Relaxed structures: CdS

In strained CdS, one S atom in 16 was replaced by Cl or As. All runs used one cell of 32 atoms, in which the atoms and the lattice normal to the strained plane relaxed.

Cl substituting for S in CdS (I-4m2), under -0.5% of biaxial strain in the (001) plane, 1 in 16, relaxed in PBE (VASP):
{"group": "I-42m", "cell": {"a": 11.805, "c": 12.139}, "sites": [["Cd", "8i", 0.1247, 0.1247, 0.877], ["Cd", "8i", 0.1361, 0.1361, 0.3634], ["Cd", "16j", 0.1236, 0.3757, 0.1244], ["Cl", "2b", 0, 0, 0.5], ["S", "2a", 0, 0, 0], ["S", "4c", 0, 0.5, 0], ["S", "8i", 0.2498, 0.2498, 0.5017], ["S", "16j", 0.0022, 0.2507, 0.7509]]}

As substituting for S in CdS (I-4m2), under -0.5% of biaxial strain in the (001) plane, 1 in 16, relaxed in PBE (VASP):
{"group": "I-42m", "cell": {"a": 11.805, "c": 12.025}, "sites": [["As", "2b", 0, 0, 0.5], ["Cd", "8i", 0.1242, 0.1242, 0.8741], ["Cd", "8i", 0.1264, 0.1264, 0.3727], ["Cd", "16j", 0.1239, 0.3737, 0.624], ["S", "2a", 0, 0, 0], ["S", "4c", 0, 0.5, 0], ["S", "8i", 0.2487, 0.2487, 0.9995], ["S", "16j", 0.0004, 0.2517, 0.2481]]}
